LuScY2O6 (Cm)

This crystal was derived from ScAlO3 (Cm; itself made from Al2O3 by substitution) by replacing Al by Y, then replacing 50% of the Sc by Lu in an ordered pattern.

How was it computed?
Structure relaxed by r2SCAN in our DFT code. Also run on that structure: the hybrid HSE06 (VASP). Relaxed separately: PBEsol (our DFT code).

Computing times, on virtual CPUs of a shared Intel Xeon (Granite Rapids) server
Method | k-points | One run
r2SCAN (our DFT code) | 8×4×8 | 2.5 min on 2 CPUs
PBEsol (our DFT code) | 8×4×8 | 2.8 min on 1 CPU
r2SCAN+D3(BJ) (our DFT code) | 8×4×8 | 2.8 min on 1 CPU
HSE06 (VASP) | 4×2×4 | not given
One run is the wall time to compute the 10-atom cell from scratch, at fixed geometry with those k-points, plus any analysis of its bands, orbitals and charges, which differs between methods.

Where are the atoms?
The crystal is monoclinic (Cm). Its primitive cell in JSON:
{"lattice_angstrom": [[0.0, 3.3426, 0.0], [-2.0449, 0.0, 6.7734], [6.2418, -1.6713, -0.0716]], "species": ["O", "O", "O", "O", "O", "O", "Y", "Y", "Lu", "Sc"], "fractional": [[0.2118, 0.1437, 0.4237], [0.7876, 0.8464, 0.5751], [0.4707, 0.2029, 0.9414], [0.5237, 0.7909, 0.0474], [0.8445, 0.4913, 0.6891], [0.1654, 0.5325, 0.3308], [0.8621, 0.1751, 0.7241], [0.6485, 0.3272, 0.297], [0.1335, 0.8169, 0.2671], [0.3521, 0.673, 0.7043]]}

What does the calculation predict?
Band gap (eV): r2SCAN gives 4.50, HSE06 gives 5.65, PBEsol gives 3.90
Formation energy (eV/atom): r2SCAN gives −3.748, PBEsol gives −3.515
Volume per atom (Å³): r2SCAN gives 14.08, PBEsol gives 13.86
Mean static permittivity: r2SCAN gives 27.9, PBEsol gives 31.3

In r2SCAN the gap is direct; the valence edge is mainly O p; the conduction edge is mainly Y d and Sc d.

What is known of its stability?
At 0 K, r2SCAN finds no imaginary vibration at the zone centre, though the machine-learned potential MACE-MPA-0 finds a vibration that is very soft or unstable.